IrPt3Al4 (Pm)

This crystal was modelled from IrPt3Si4 (Pm; itself made from PtSi by substitution) by replacing Si by Al.

GPAW relaxed the cell in PBEsol, with GPAW's PBE PAW data sets, plane waves to 550 eV, Gaussian smearing of 0.1 eV. A copy was also relaxed with the machine-learned potential PET-OMat-S.

Computing times, on virtual CPUs of a shared server
Method | k-points | One run
PBEsol (GPAW) | 7×11×6 | 2.6 min on 6 CPUs
MS2 (VASP) | 7×11×6 | not given
PET-OMat-S | n/a | under 1 s on 1 CPU
One run is the wall time to compute the 8-atom cell from scratch, at fixed geometry with those k-points, plus any analysis of its bands, orbitals and charges, which differs between methods.

The cell's proportions changed by 28% as it relaxed. The density of states is a broadened average over interpolated bands, and can be 20% or more from the value at the Fermi level itself.

The crystal is monoclinic (Pm). Its primitive cell in extended XYZ format, in Å:
8
Lattice="-0.0184 0 -5.4082 0 4.1361 0 5.3495 0 -0.0113" pbc="T T T"
Al 0.662 0 -3.567
Al 4.607 2.068 -1.817
Al 2.008 0 -0.838
Al 3.376 2.068 -4.59
Ir 4.452 0 -0.265
Pt 3.587 0 -2.963
Pt 1.722 2.068 -2.471
Pt 0.91 2.068 -5.167

Property | Method and value
Formation energy (eV/atom) | PBEsol gives −0.843, PET-OMat-S gives −0.877
Volume per atom (Å³) | PBEsol gives 14.96, PET-OMat-S gives 15.48
Bulk modulus (GPa) | PET-OMat-S gives 138
Density of states at E_F (states/eV per atom) | PBEsol gives 0.33

It has no band gap in PBEsol, and the states at the Fermi level are mainly Pt d and Ir d.

At 0 K, PET-OMat-S finds no imaginary vibration in a supercell of 64 atoms.